Relaxed structures: Ag2GaVTe4

A uniaxial stress strained Ag2GaVTe4 along [001]. Positive strain is tensile. The atoms and the rest of the lattice relaxed, so that the only stress is the imposed one.

Ag2GaVTe4 (I-4), +1% uniaxial strain along [001], spin-polarized, relaxed in LDA (VASP):
{"group": "I-4", "cell": {"a": 6.124, "c": 12.241}, "sites": [["Ag", "2a", 0, 0, 0], ["Ag", "2c", 0, 0.5, 0.25], ["Ga", "2b", 0, 0, 0.5], ["Te", "8g", 0.2345, 0.7467, 0.6266], ["V", "2d", 0, 0.5, 0.75]]}

Ag2GaVTe4 (I-4), +2% uniaxial strain along [001], spin-polarized, relaxed in LDA (VASP):
{"group": "I-4", "cell": {"a": 6.098, "c": 12.362}, "sites": [["Ag", "2a", 0, 0, 0], ["Ag", "2c", 0, 0.5, 0.25], ["Ga", "2b", 0, 0, 0.5], ["Te", "8g", 0.2345, 0.7466, 0.6265], ["V", "2d", 0, 0.5, 0.75]]}

Ag2GaVTe4 (I-4), +3% uniaxial strain along [001], spin-polarized, relaxed in LDA (VASP):
{"group": "I-4", "cell": {"a": 6.072, "c": 12.483}, "sites": [["Ag", "2a", 0, 0, 0], ["Ag", "2c", 0, 0.5, 0.25], ["Ga", "2b", 0, 0, 0.5], ["Te", "8g", 0.2346, 0.7464, 0.6264], ["V", "2d", 0, 0.5, 0.75]]}

Ag2GaVTe4 (I-4), +3% uniaxial strain along [001], other dimensions held, spin-polarized, relaxed in LDA (VASP):
{"group": "I-4", "cell": {"a": 6.151, "c": 12.483}, "sites": [["Ag", "2a", 0, 0, 0], ["Ag", "2c", 0, 0.5, 0.25], ["Ga", "2b", 0, 0, 0.5], ["Te", "8g", 0.2341, 0.7462, 0.6267], ["V", "2d", 0, 0.5, 0.75]]}
